Relaxed structures: TiTa2C2

In TiTa2C2, a fraction x of the Ta atoms was replaced by V. Every composition used one cell of 10 atoms with 4 of these sites, and the atoms and the lattice relaxed.

TiTa2C2 (started in Immm), relaxed in optB88-vdW (VASP):
{"group": "C2/m", "cell": {"a": 5.398, "b": 9.303, "c": 3.139, "beta": 125.54}, "sites": [["C", "4h", 0, 0.1639, 0.5], ["Ta", "4g", 0, 0.323, 0], ["Ti", "2a", 0, 0, 0]]}

TiTa2C2 (started in Immm), relaxed in rMS-RPBEl (VASP):
{"group": "C2/m", "cell": {"a": 5.37, "b": 9.332, "c": 3.132, "beta": 125.64}, "sites": [["C", "4h", 0, 0.1633, 0.5], ["Ta", "4g", 0, 0.3209, 0], ["Ti", "2a", 0, 0, 0]]}

TiTa2C2 (started in Immm), relaxed in HSE12s (our DFT code):
{"group": "C2/m", "cell": {"a": 5.339, "b": 9.297, "c": 3.113, "beta": 125.66}, "sites": [["C", "4h", 0, 0.1622, 0.5], ["Ta", "4g", 0, 0.3203, 0], ["Ti", "2a", 0, 0, 0]]}

TiTa2C2 (Immm), relaxed in vdW-DF-cx (SIESTA):
{"group": "Immm", "cell": {"a": 3.114, "b": 4.373, "c": 9.232}, "sites": [["C", "4j", 0, 0.5, 0.3361], ["Ta", "4i", 0, 0, 0.3237], ["Ti", "2a", 0, 0, 0]]}

Ti2Ta3VC4 (C2), relaxed in PBEsol (our DFT code) (doubtful: it relaxed to a cell whose proportions differ from the given one's by over 8%):
{"group": "C2", "cell": {"a": 5.267, "b": 9.204, "c": 5.267, "beta": 108.45}, "sites": [["C", "4c", 0.2431, 0.8379, 0.258], ["C", "4c", 0.2477, 0.6651, 0.7471], ["Ta", "2a", 0, 0.3254, 0], ["Ta", "2a", 0, 0.6789, 0], ["Ta", "2b", 0, 0.1794, 0.5], ["Ti", "2a", 0, 0.0008, 0], ["Ti", "2b", 0, 0.5002, 0.5], ["V", "2b", 0, 0.8093, 0.5]]}

Ti2Ta3VC4 (C2), relaxed in r2SCAN+SOC (our DFT code):
{"group": "C2", "cell": {"a": 5.287, "b": 9.288, "c": 5.288, "beta": 108.24}, "sites": [["C", "4c", 0.2434, 0.8375, 0.2575], ["C", "4c", 0.2477, 0.6654, 0.7469], ["Ta", "2a", 0, 0.3245, 0], ["Ta", "2a", 0, 0.6793, 0], ["Ta", "2b", 0, 0.1806, 0.5], ["Ti", "2a", 0, 0.0005, 0], ["Ti", "2b", 0, 0.5002, 0.5], ["V", "2b", 0, 0.8091, 0.5]]}

Ti2Ta3VC4 (C2), relaxed in HSE06 (our DFT code):
{"group": "C2", "cell": {"a": 5.265, "b": 9.265, "c": 5.265, "beta": 108.3}, "sites": [["C", "4c", 0.2424, 0.8385, 0.2583], ["C", "4c", 0.2464, 0.6649, 0.7458], ["Ta", "2a", 0, 0.3243, 0], ["Ta", "2a", 0, 0.6798, 0], ["Ta", "2b", 0, 0.1811, 0.5], ["Ti", "2a", 0, 0.0008, 0], ["Ti", "2b", 0, 0.4997, 0.5], ["V", "2b", 0, 0.8074, 0.5]]}

TiTaVC2 (C2), relaxed in r2SCAN (our DFT code):
{"group": "C2", "cell": {"a": 5.22, "b": 9.254, "c": 3.074, "beta": 126.06}, "sites": [["C", "2b", 0, 0.1665, 0.5], ["C", "2b", 0, 0.8388, 0.5], ["Ta", "2a", 0, 0.6819, 0], ["Ti", "2a", 0, 0.0007, 0], ["V", "2a", 0, 0.3121, 0]]}

TiTaVC2 (C2), relaxed in PBEsol (our DFT code) (doubtful: it relaxed to a cell whose proportions differ from the given one's by over 8%):
{"group": "C2", "cell": {"a": 5.196, "b": 9.168, "c": 3.053, "beta": 125.97}, "sites": [["C", "2b", 0, 0.1663, 0.5], ["C", "2b", 0, 0.8391, 0.5], ["Ta", "2a", 0, 0.6809, 0], ["Ti", "2a", 0, 0.001, 0], ["V", "2a", 0, 0.3128, 0]]}

TiTaVC2 (C2), relaxed in optB88-vdW (VASP):
{"group": "C2", "cell": {"a": 5.244, "b": 9.254, "c": 3.083, "beta": 125.98}, "sites": [["C", "2b", 0, 0.1665, 0.5], ["C", "2b", 0, 0.8389, 0.5], ["Ta", "2a", 0, 0.6806, 0], ["Ti", "2a", 0, 0.0008, 0], ["V", "2a", 0, 0.3132, 0]]}

TiTaVC2 (C2), relaxed in rMS-RPBEl (VASP):
{"group": "C2", "cell": {"a": 5.224, "b": 9.286, "c": 3.081, "beta": 126.01}, "sites": [["C", "2b", 0, 0.1658, 0.5], ["C", "2b", 0, 0.8392, 0.5], ["Ta", "2a", 0, 0.6823, 0], ["Ti", "2a", 0, 0.0007, 0], ["V", "2a", 0, 0.3121, 0]]}

TiTaVC2 (C2), relaxed in r2SCAN+SOC (our DFT code):
{"group": "C2", "cell": {"a": 5.218, "b": 9.254, "c": 3.073, "beta": 126.07}, "sites": [["C", "2b", 0, 0.1665, 0.5], ["C", "2b", 0, 0.8388, 0.5], ["Ta", "2a", 0, 0.6819, 0], ["Ti", "2a", 0, 0.0007, 0], ["V", "2a", 0, 0.3122, 0]]}

TiTaVC2 (C2), relaxed in HSE12s (our DFT code):
{"group": "C2", "cell": {"a": 5.187, "b": 9.19, "c": 3.054, "beta": 126.04}, "sites": [["C", "2b", 0, 0.167, 0.5], ["C", "2b", 0, 0.84, 0.5], ["Ta", "2a", 0, 0.6829, 0], ["Ti", "2a", 0, 0.0002, 0], ["V", "2a", 0, 0.3099, 0]]}

TiTaVC2 (C2), relaxed in HSE06 (our DFT code):
{"group": "C2", "cell": {"a": 5.198, "b": 9.205, "c": 3.062, "beta": 126.06}, "sites": [["C", "2b", 0, 0.1666, 0.5], ["C", "2b", 0, 0.8397, 0.5], ["Ta", "2a", 0, 0.6828, 0], ["Ti", "2a", 0, 0.0006, 0], ["V", "2a", 0, 0.3103, 0]]}

TiTaVC2 (started in C2), relaxed in vdW-DF-cx (SIESTA):
{"group": "Imm2", "cell": {"a": 3.064, "b": 4.229, "c": 9.17}, "sites": [["C", "2b", 0, 0.5, 0.3332], ["C", "2b", 0, 0.5, 0.6614], ["Ta", "2a", 0, 0, 0.3208], ["Ti", "2a", 0, 0, 0.9993], ["V", "2a", 0, 0, 0.6852]]}

Ti2TaV3C4 (C2), relaxed in PBEsol (our DFT code) (doubtful: it relaxed to a cell whose proportions differ from the given one's by over 8%):
{"group": "C2", "cell": {"a": 5.081, "b": 9.153, "c": 5.081, "beta": 107.32}, "sites": [["C", "4c", 0.2414, 0.6658, 0.7587], ["C", "4c", 0.2474, 0.8367, 0.2468], ["Ta", "2b", 0, 0.1768, 0.5], ["Ti", "2a", 0, 0.0006, 0], ["Ti", "2b", 0, 0.4999, 0.5], ["V", "2a", 0, 0.312, 0], ["V", "2a", 0, 0.6927, 0], ["V", "2b", 0, 0.8131, 0.5]]}

Ti2TaV3C4 (C2), relaxed in r2SCAN+SOC (our DFT code):
{"group": "C2", "cell": {"a": 5.104, "b": 9.236, "c": 5.106, "beta": 107.15}, "sites": [["C", "4c", 0.2417, 0.6659, 0.7583], ["C", "4c", 0.2475, 0.8365, 0.2466], ["Ta", "2b", 0, 0.178, 0.5], ["Ti", "2a", 0, 0.0003, 0], ["Ti", "2b", 0, 0.4998, 0.5], ["V", "2a", 0, 0.311, 0], ["V", "2a", 0, 0.6933, 0], ["V", "2b", 0, 0.8128, 0.5]]}

Ti2TaV3C4 (C2), relaxed in HSE06 (our DFT code):
{"group": "C2", "cell": {"a": 5.072, "b": 9.197, "c": 5.071, "beta": 107.14}, "sites": [["C", "4c", 0.2407, 0.666, 0.7592], ["C", "4c", 0.2463, 0.8368, 0.2455], ["Ta", "2b", 0, 0.178, 0.5], ["Ti", "2a", 0, 0.0006, 0], ["Ti", "2b", 0, 0.4993, 0.5], ["V", "2a", 0, 0.3101, 0], ["V", "2a", 0, 0.6945, 0], ["V", "2b", 0, 0.8118, 0.5]]}

TiV2C2 (C2/m), relaxed in r2SCAN (our DFT code):
{"group": "C2/m", "cell": {"a": 5.004, "b": 9.201, "c": 2.997, "beta": 126.77}, "sites": [["C", "4h", 0, 0.1653, 0.5], ["Ti", "2a", 0, 0, 0], ["V", "4g", 0, 0.3105, 0]]}

TiV2C2 (C2/m), relaxed in PBEsol (our DFT code) (doubtful: it relaxed to a cell whose proportions differ from the given one's by over 8%):
{"group": "C2/m", "cell": {"a": 4.977, "b": 9.115, "c": 2.976, "beta": 126.69}, "sites": [["C", "4h", 0, 0.1653, 0.5], ["Ti", "2a", 0, 0, 0], ["V", "4g", 0, 0.3114, 0]]}

TiV2C2 (C2/m), relaxed in rMS-RPBEl (VASP):
{"group": "C2/m", "cell": {"a": 5.022, "b": 9.24, "c": 3.009, "beta": 126.75}, "sites": [["C", "4h", 0, 0.1648, 0.5], ["Ti", "2a", 0, 0, 0], ["V", "4g", 0, 0.3107, 0]]}

TiV2C2 (C2/m), relaxed in r2SCAN+SOC (our DFT code):
{"group": "C2/m", "cell": {"a": 5.004, "b": 9.201, "c": 2.996, "beta": 126.77}, "sites": [["C", "4h", 0, 0.1653, 0.5], ["Ti", "2a", 0, 0, 0], ["V", "4g", 0, 0.3106, 0]]}

TiV2C2 (C2/m), relaxed in HSE12s (our DFT code):
{"group": "C2/m", "cell": {"a": 4.947, "b": 9.125, "c": 2.965, "beta": 126.79}, "sites": [["C", "4h", 0, 0.1661, 0.5], ["Ti", "2a", 0, 0, 0], ["V", "4g", 0, 0.3099, 0]]}

TiV2C2 (C2/m), relaxed in HSE06 (our DFT code):
{"group": "C2/m", "cell": {"a": 4.963, "b": 9.152, "c": 2.974, "beta": 126.78}, "sites": [["C", "4h", 0, 0.1656, 0.5], ["Ti", "2a", 0, 0, 0], ["V", "4g", 0, 0.31, 0]]}

TiV2C2 (C2/m), relaxed in vdW-DF-cx (SIESTA):
{"group": "C2/m", "cell": {"a": 5.004, "b": 9.123, "c": 2.988, "beta": 126.66}, "sites": [["C", "4h", 0, 0.1655, 0.5], ["Ti", "2a", 0, 0, 0], ["V", "4g", 0, 0.3131, 0]]}
